Li4H8O4IBr2Cl (Pm)

This crystal was derived from LiH2OCl (Cmcm) by replacing 75% of the Cl by Br in an ordered pattern, then replacing 33.3% of the Br by I in an ordered pattern.

How was it computed?
VASP relaxed the cell in PBEsol, with PBE PAW potentials (H, Li_sv, O, Cl, Br, I), a 520 eV cutoff, Gaussian smearing of 0.02 eV. That geometry also served for the hybrid HSE06@PBE (GPAW).

Computing times, on virtual CPUs of a shared server
Method | k-points | One run
PBEsol (VASP) | 4×4×3 | not given
r2SCAN (VASP) | 4×4×3 | not given
HSE06@PBE (GPAW) | 2×2×2 | 87 s on 4 CPUs
One run is the wall time to compute the 20-atom cell from scratch, at fixed geometry with those k-points, plus any analysis of its bands, orbitals and charges, which differs between methods.

Spin-orbit coupling is left out of the properties listed below, though the crystal holds I. The formation energy's elemental references include the Br2 molecule and the I2 molecule.

Where are the atoms?
The crystal is monoclinic, Pm (No. 6), with a = 5.656 Å, b = 7.783 Å, c = 5.698 Å, β = 91.2°. Its sites are H 2c (0.091, 0.305, 0.296), 2c (0.718, 0.180, 0.901), 2c (0.293, 0.311, 0.116), 2c (0.912, 0.176, 0.711); Li 2c (0.496, 0.225, 0.505), 1a (0.190, 0, 0.153), 1b (0.791, 1/2, 0.782); O 2c (0.762, 0.235, 0.751), 2c (0.237, 0.242, 0.252); I 1b (0.286, 1/2, 0.778); Cl 1a (0.221, 0, 0.719); Br 1a (0.712, 0, 0.219), 1b (0.780, 1/2, 0.286).

What is known of its stability?
At 0 K, the machine-learned potential MACE-MPA-0 finds no imaginary vibration in a supercell of 80 atoms. Its PBEsol energy of mixing from Li4H8O4Br3Cl and Li4H8O4I3Cl in the Pm structure is +4 meV/atom.

What does the calculation predict?
Band gap (eV): PBEsol gives 4.11, HSE06@PBE gives 5.32
Formation energy (eV/atom): PBEsol gives −1.349
Volume per atom (Å³): PBEsol gives 12.54

In PBEsol the gap is indirect; the valence edge is mainly I p and Br p. The machine-learned potential MACE-MPA-0 disagrees on the volume per atom, giving 13.95 Å³.